Computed properties of BeFeNi2 (P4/mmm)

The starting structure is that of CoFe (Pm-3m), with Co replaced by Ni and half of the Fe replaced by Be in one ordered arrangement.

The geometry is from PBE (Quantum ESPRESSO, 45 Ry cutoff) under symmetry constraints. Values from the machine-learned potential SevenNet-0 follow a separate relaxation.

Computing times, on virtual CPUs of a shared server
Method | k-points | One run
PBE (Quantum ESPRESSO) | 15×15×6 | 1.8 min on 8 CPUs
SevenNet-0 | n/a | under 1 s on 1 CPU
One run is the wall time to compute the 4-atom cell from scratch, at fixed geometry with those k-points, plus any analysis of its bands, orbitals and charges, which differs between methods.

The density of states is a broadened average over interpolated bands, and can be 20% or more from the value at the Fermi level itself. The Fermi velocity is from interpolated bands, which at times puts it 10 to 20% too low. Bulk BeFeNi2 was computed with parallel spins. At its relaxed geometry under PBE, the lower of two antiparallel starts ends within 15 meV per magnetic atom, so the true order is left open.

The crystal is tetragonal (P4/mmm). Its primitive cell in JSON:
{"lattice_angstrom": [[2.5315, 0.0, 0.0], [0.0, 2.5315, 0.0], [0.0, 0.0, 6.3052]], "species": ["Be", "Fe", "Ni", "Ni"], "fractional": [[0.0, 0.0, 0.0], [0.0, 0.0, 0.5], [0.5, 0.5, 0.2178], [0.5, 0.5, 0.7822]]}

Formation energy (eV/atom): PBE gives −0.248, SevenNet-0 gives −0.205
Spin moment per atom (μB): PBE gives 0.81
Volume per atom (Å³): PBE gives 10.10, SevenNet-0 gives 10.23
Bulk modulus (GPa): SevenNet-0 gives 151
Density of states at E_F (states/eV per atom): PBE gives 0.52
Mean Fermi velocity (10⁵ m/s): PBE gives 4.3

It has no band gap in PBE, and the states at the Fermi level are mainly Ni d and Fe d.

At 0 K, SevenNet-0 finds no imaginary vibration in a supercell of 64 atoms.